Relaxed structures: HfZr2TiO8

One point defect at a time was put into HfZr2TiO8: O vacancy (next to 1 Hf, 1 Ti and 1 Zr); Hf-on-Zr antisite. The perfect cell has 36 atoms. Its lattice was held, and the atoms relaxed.

A neutral O vacancy (next to 1 Hf, 1 Ti and 1 Zr) in HfZr2TiO8 (C2/m), 36-atom cell, relaxed in HSE06:
35
Lattice="-4.751 3.1714 -4.7888 4.7778 3.1714 -4.7956 0.0134 -6.3427 -4.7922" pbc="T T T"
Hf 0.05 -0.032 -11.991
Ti 0.087 3.1 -11.949
O -0.873 -1.651 -11.082
O -0.871 1.656 -11.082
O 1.471 -0.005 -10.51
Zr -2.359 -1.579 -9.641
Zr 2.382 -1.576 -9.526
O 3.381 -3.183 -8.7
O -1.398 0.011 -8.716
O -1.424 -3.134 -8.573
O 3.36 0.008 -8.61
O -1.454 3.198 -8.565
O 0.957 -1.605 -8.098
O -3.838 -1.503 -8.096
O 0.909 1.705 -8.112
O 0.944 4.669 -8.092
Hf 0.004 -0.005 -7.209
Ti 0.036 3.15 -7.21
Ti -0.025 -3.215 -7.121
O -0.823 -4.709 -6.341
O -0.93 -1.556 -6.286
O 3.848 1.478 -6.274
O -0.884 1.693 -6.288
O 1.435 -3.154 -5.812
O -3.327 0.026 -5.79
O 1.448 3.17 -5.787
O 1.399 0.028 -5.667
O -3.334 3.139 -5.68
Zr -2.35 -1.586 -4.807
Zr 2.382 -1.569 -4.791
Zr 2.372 1.598 -4.797
Zr -2.292 1.602 -4.745
O -1.386 -0.018 -3.871
O 0.919 -1.694 -3.303
Hf -0.008 -0.122 -2.357

A neutral O vacancy (next to 1 Hf, 1 Ti and 1 Zr) in HfZr2TiO8 (C2/m), 36-atom cell, relaxed in PBEsol:
35
Lattice="-4.7545 3.163 -4.7895 4.7793 3.163 -4.7942 0.0124 -6.3261 -4.7919" pbc="T T T"
Hf 0.061 -0.022 -12.004
Ti 0.08 3.094 -11.938
O -0.886 -1.642 -11.095
O -0.872 1.621 -11.075
O 1.48 -0.015 -10.522
Zr -2.389 -1.572 -9.66
Zr 2.388 1.583 -9.577
Zr 2.382 -1.577 -9.513
O 3.388 -3.188 -8.704
O -1.402 -0.004 -8.712
O -1.42 -3.099 -8.566
O 3.365 0.009 -8.606
O -1.442 3.196 -8.566
O 0.954 -1.605 -8.087
O -3.836 -1.513 -8.114
O 0.911 1.679 -8.12
O 0.963 4.655 -8.089
Hf 0.006 0.017 -7.224
Ti -0.004 3.175 -7.218
Ti -0.089 -3.126 -7.063
O -0.812 -4.697 -6.355
O -0.932 -1.57 -6.292
O 3.857 1.466 -6.277
O -0.884 1.681 -6.279
O 1.412 -3.126 -5.808
O -3.321 0.03 -5.778
O 1.443 3.165 -5.772
O 1.399 0.016 -5.688
O -3.337 3.108 -5.682
Zr 2.389 -1.564 -4.782
Zr 2.37 1.599 -4.839
Zr -2.262 1.598 -4.726
O -1.37 -0.04 -3.864
O 0.935 -1.695 -3.307
Hf 0.005 -0.134 -2.356

A neutral O vacancy (next to 1 Hf, 1 Ti and 1 Zr) in HfZr2TiO8 (C2/m), 36-atom cell, relaxed in r2SCAN:
35
Lattice="-4.7622 3.1794 -4.797 4.7926 3.1794 -4.8073 0.0152 -6.3587 -4.8021" pbc="T T T"
Hf 0.061 -0.026 -12.021
Ti 0.078 3.112 -11.974
O -0.874 -1.651 -11.109
O -0.87 1.641 -11.102
O 1.485 -0.009 -10.542
Zr -2.371 -1.583 -9.658
Zr 2.389 -1.585 -9.542
O 3.399 -3.196 -8.719
O -1.397 0.006 -8.725
O -1.417 -3.137 -8.586
O 3.382 0.008 -8.629
O -1.44 3.207 -8.583
O 0.964 -1.599 -8.111
O -3.84 -1.522 -8.119
O 0.921 1.693 -8.131
O 0.958 4.685 -8.109
Hf 0.011 0.007 -7.23
Ti 0.015 3.176 -7.231
Ti -0.061 -3.184 -7.101
O -0.815 -4.724 -6.363
O -0.923 -1.571 -6.302
O 3.867 1.48 -6.292
O -0.884 1.691 -6.297
O 1.43 -3.158 -5.821
O -3.331 0.024 -5.796
O 1.451 3.179 -5.792
O 1.407 0.024 -5.693
O -3.342 3.142 -5.698
Zr -2.375 -1.588 -4.803
Zr 2.39 -1.576 -4.802
Zr -2.291 1.603 -4.753
Zr 2.375 1.606 -4.823
O -1.378 -0.025 -3.876
O 0.933 -1.693 -3.313
Hf -0.002 -0.129 -2.362

A neutral O vacancy (next to 1 Hf, 1 Ti and 1 Zr) in HfZr2TiO8 (C2/m), 36-atom cell, relaxed in r2SCAN+rVV10:
35
Lattice="-4.7497 3.175 -4.7866 4.7781 3.175 -4.795 0.0142 -6.3501 -4.7908" pbc="T T T"
Hf 0.059 -0.022 -11.994
Ti 0.069 3.117 -11.943
O -0.875 -1.651 -11.084
O -0.872 1.637 -11.075
O 1.477 -0.01 -10.516
Zr -2.373 -1.579 -9.637
Zr 2.391 -1.582 -9.528
O 3.394 -3.194 -8.704
O -1.393 0.004 -8.707
O -1.408 -3.129 -8.568
O 3.372 0.007 -8.605
O -1.439 3.204 -8.561
O 0.963 -1.607 -8.093
O -3.83 -1.518 -8.1
O 0.917 1.691 -8.115
O 0.958 4.677 -8.088
Hf 0.013 0.007 -7.217
Ti 0.02 3.175 -7.208
Ti -0.053 -3.175 -7.101
O -0.819 -4.713 -6.347
O -0.921 -1.572 -6.29
O 3.847 1.473 -6.274
O -0.884 1.686 -6.285
O 1.424 -3.15 -5.81
O -3.323 0.026 -5.782
O 1.442 3.174 -5.781
O 1.399 0.022 -5.679
O -3.339 3.135 -5.678
Zr -2.37 -1.584 -4.796
Zr 2.385 -1.573 -4.787
Zr 2.353 1.6 -4.792
Zr -2.281 1.601 -4.742
O -1.375 -0.027 -3.865
O 0.928 -1.692 -3.302
Hf -0.008 -0.126 -2.351

A neutral Hf-on-Zr antisite in HfZr2TiO8 (C2/m), 36-atom cell, relaxed in HSE06:
36
Lattice="-4.751 3.1714 -4.7888 4.7778 3.1714 -4.7956 0.0134 -6.3427 -4.7922" pbc="T T T"
Hf 0.034 0 -11.98
O -0.88 -1.668 -11.074
O -0.872 1.669 -11.081
O 1.437 0.001 -10.475
Hf -2.355 -1.586 -9.583
Zr 2.409 -1.586 -9.586
Zr -2.354 1.582 -9.586
O 3.381 -3.172 -8.697
O -1.384 -0.008 -8.693
O -1.415 -3.161 -8.579
O 3.351 0 -8.582
O -1.416 3.168 -8.579
O 0.931 -1.67 -8.086
O -3.831 -1.503 -8.091
O 0.926 1.67 -8.088
O 0.926 4.673 -8.088
Ti 0.02 -3.171 -7.188
Hf 0.018 -0.001 -7.189
Ti 0.018 3.17 -7.184
O -0.891 -4.673 -6.29
O -0.886 -1.67 -6.283
O 3.879 1.502 -6.291
O -0.889 1.67 -6.285
O 1.456 -3.181 -5.798
O -3.308 0.003 -5.795
O 1.453 3.171 -5.798
O 1.425 -0.003 -5.685
O -3.34 3.179 -5.68
Zr -2.37 -1.583 -4.79
Zr -2.37 1.589 -4.787
Zr 2.397 1.583 -4.794
O -1.399 0.003 -3.9
O 0.916 -1.67 -3.299
O 0.912 1.67 -3.301
Ti 0.009 -3.17 -2.401
Hf 0.008 0.001 -2.396

A neutral Hf-on-Zr antisite in HfZr2TiO8 (C2/m), 36-atom cell, relaxed in PBEsol:
36
Lattice="-4.7545 3.163 -4.7895 4.7793 3.163 -4.7942 0.0124 -6.3261 -4.7919" pbc="T T T"
Hf 0.031 0 -11.98
O -0.888 -1.659 -11.071
O -0.878 1.661 -11.079
O 1.433 0.001 -10.48
Hf -2.359 -1.582 -9.583
Zr 2.408 -1.582 -9.585
Zr -2.357 1.577 -9.587
O 3.384 -3.164 -8.69
O -1.385 -0.012 -8.688
O -1.413 -3.149 -8.582
O 3.357 0.001 -8.584
O -1.413 3.159 -8.581
O 0.934 -1.661 -8.086
O -3.829 -1.504 -8.094
O 0.928 1.661 -8.089
O 0.928 4.665 -8.088
Ti 0.019 -3.163 -7.188
Hf 0.016 -0.002 -7.188
Ti 0.015 3.162 -7.182
O -0.897 -4.665 -6.289
O -0.891 -1.662 -6.28
O 3.876 1.502 -6.289
O -0.895 1.661 -6.283
O 1.451 -3.177 -5.794
O -3.316 0.004 -5.792
O 1.447 3.162 -5.794
O 1.423 -0.004 -5.69
O -3.345 3.175 -5.686
Zr -2.373 -1.579 -4.79
Zr -2.373 1.587 -4.786
Zr 2.398 1.579 -4.794
O -1.398 0.004 -3.893
O 0.92 -1.661 -3.3
O 0.915 1.662 -3.303
Ti 0.01 -3.162 -2.402
Hf 0.008 0.002 -2.395

A neutral Hf-on-Zr antisite in HfZr2TiO8 (C2/m), 36-atom cell, relaxed in r2SCAN:
36
Lattice="-4.7622 3.1794 -4.797 4.7926 3.1794 -4.8073 0.0152 -6.3587 -4.8021" pbc="T T T"
Hf 0.038 0 -12.005
O -0.883 -1.665 -11.093
O -0.871 1.667 -11.103
O 1.443 0.001 -10.503
Hf -2.358 -1.59 -9.602
Zr 2.419 -1.59 -9.607
Zr -2.356 1.584 -9.607
Zr 2.417 1.593 -9.605
O 3.395 -3.18 -8.71
O -1.385 -0.014 -8.705
O -1.412 -3.163 -8.598
O 3.37 0 -8.602
O -1.412 3.175 -8.596
O 0.94 -1.668 -8.103
O -3.833 -1.514 -8.11
O 0.932 1.667 -8.106
O 0.932 4.692 -8.105
Ti 0.023 -3.179 -7.203
Hf 0.02 -0.002 -7.204
Ti 0.017 3.178 -7.196
O -0.894 -4.691 -6.304
O -0.886 -1.669 -6.293
O 3.891 1.513 -6.305
O -0.892 1.667 -6.297
O 1.458 -3.196 -5.808
O -3.32 0.005 -5.805
O 1.453 3.179 -5.81
O 1.43 -0.004 -5.705
O -3.347 3.194 -5.696
Zr -2.376 1.596 -4.794
Zr 2.406 1.586 -4.806
O -1.4 0.004 -3.9
O 0.923 -1.667 -3.307
O 0.917 1.669 -3.311
Ti 0.013 -3.178 -2.408
Hf 0.011 0.002 -2.4

A neutral Hf-on-Zr antisite in HfZr2TiO8 (C2/m), 36-atom cell, relaxed in r2SCAN+rVV10:
36
Lattice="-4.7497 3.175 -4.7866 4.7781 3.175 -4.795 0.0142 -6.3501 -4.7908" pbc="T T T"
Hf 0.036 0 -11.977
O -0.885 -1.663 -11.068
O -0.873 1.665 -11.078
O 1.434 0.001 -10.476
Hf -2.354 -1.588 -9.58
Zr 2.41 -1.588 -9.584
Zr -2.352 1.581 -9.585
Zr 2.409 1.591 -9.582
O 3.387 -3.176 -8.691
O -1.38 -0.014 -8.687
O -1.408 -3.158 -8.578
O 3.361 0.001 -8.58
O -1.407 3.17 -8.575
O 0.938 -1.666 -8.083
O -3.822 -1.512 -8.091
O 0.93 1.665 -8.087
O 0.93 4.685 -8.086
Ti 0.021 -3.175 -7.186
Hf 0.018 -0.002 -7.187
Ti 0.016 3.174 -7.18
O -0.895 -4.685 -6.29
O -0.887 -1.667 -6.279
O 3.877 1.51 -6.29
O -0.893 1.665 -6.282
O 1.45 -3.192 -5.795
O -3.314 0.005 -5.793
O 1.446 3.175 -5.797
O 1.422 -0.004 -5.689
O -3.341 3.189 -5.682
Zr -2.37 1.594 -4.783
Zr 2.398 1.584 -4.795
O -1.394 0.004 -3.892
O 0.921 -1.665 -3.299
O 0.915 1.667 -3.303
Ti 0.013 -3.174 -2.402
Hf 0.01 0.002 -2.395
